Computed properties of Hf5Ru4Zn (P4/mmm)

The starting structure is a calculated one from the Alexandria database (agm003639411).

Structure relaxed by r2SCAN in our DFT code. Relaxed separately: PBEsol (our DFT code) and the machine-learned potential MACE-MPA-0.

Computing times, on virtual CPUs of a shared AMD EPYC server
Method | k-points | One run
r2SCAN (our DFT code) | 10×10×2 | 67 s on 1 CPU
r2SCAN (VASP) | 10×10×2 | not given
PBEsol (our DFT code) | 10×10×2 | 48 s on 1 CPU
rMS-RPBEl (VASP) | 10×10×2 | not given
r2SCAN+SOC (our DFT code) | 10×10×2 | 2.3 min on 4 CPUs
HSE06 (our DFT code) | 10×10×2 | 1.8 min on 8 CPUs
HSEsol (our DFT code) | 10×10×2 | 99 s on 8 CPUs
MACE-MPA-0 | n/a | under 1 s on 1 CPU
One run is the wall time to compute the 10-atom cell from scratch, at fixed geometry with those k-points, plus any analysis of its bands, orbitals and charges, which differs between methods.

The density of states is a broadened average over interpolated bands, and can be 20% or more from the value at the Fermi level itself.

data_Hf5Ru4Zn
_symmetry_space_group_name_H-M 'P4/mmm'
_symmetry_Int_Tables_number 123
_cell_length_a 3.23
_cell_length_b 3.23
_cell_length_c 16.306
_cell_angle_alpha 90
_cell_angle_beta 90
_cell_angle_gamma 90
loop_
_atom_site_label
_atom_site_fract_x
_atom_site_fract_y
_atom_site_fract_z
Zn1 0.5 0.5 0.5
Ru1 0.5 0.5 0.0991
Ru2 0.5 0.5 0.2982
Hf1 0 0 0
Hf2 0 0 0.1984
Hf3 0 0 0.3965

Property | r2SCAN | PBEsol | MACE-MPA-0
Formation energy (eV/atom) | −0.733 | −0.648 | −0.678
Volume per atom (Å³) | 17.01 | 16.67 | 17.28
Bulk modulus (GPa) | n/a | 189 | 171
Density of states at E_F (states/eV per atom) | 0.17 | 0.20 | n/a
Shear modulus (GPa) | n/a | 93 | 75
Debye temperature from elasticity (K) | n/a | 341 | 309
Highest phonon at Γ (cm⁻¹) | n/a | 211 | 197

It has no band gap in r2SCAN, and the states at the Fermi level are mainly Hf d and Ru d. It has none in HSE06 or HSEsol either.

At 0 K, PBEsol finds no imaginary vibration at the zone centre.